Relaxed structures: Li2TaNbO6

In Li2TaNbO6, one Li atom in 8 (site 1 of 2) was replaced by Mn or Pb. All runs used one cell of 40 atoms, in which the atoms and the lattice relaxed.

Mn substituting for Li (site 1 of 2) in Li2TaNbO6 (R3), 1 in 8, spin-polarized, relaxed in PBEsol (VASP):
{"group": "R3", "cell": {"a": 10.339, "c": 13.823}, "sites": [["Li", "3a", 0, 0, 0.7818], ["Li", "9b", 0.0005, 0.5001, 0.7745], ["Li", "9b", 0.1681, 0.8317, 0.6114], ["Mn", "3a", 0, 0, 0.277], ["Nb", "3a", 0, 0, 0.4935], ["Nb", "9b", 0.0041, 0.5033, 0.4935], ["O", "9b", 0.0037, 0.8144, 0.7344], ["O", "9b", 0.0038, 0.1908, 0.2336], ["O", "9b", 0.0044, 0.6922, 0.2341], ["O", "9b", 0.0051, 0.313, 0.7334], ["O", "9b", 0.0208, 0.162, 0.9008], ["O", "9b", 0.0215, 0.8593, 0.3988], ["O", "9b", 0.1702, 0.0235, 0.5669], ["O", "9b", 0.1712, 0.1466, 0.0676], ["Ta", "3a", 0, 0, 0.996], ["Ta", "9b", 0.1686, 0.339, 0.3263]]}
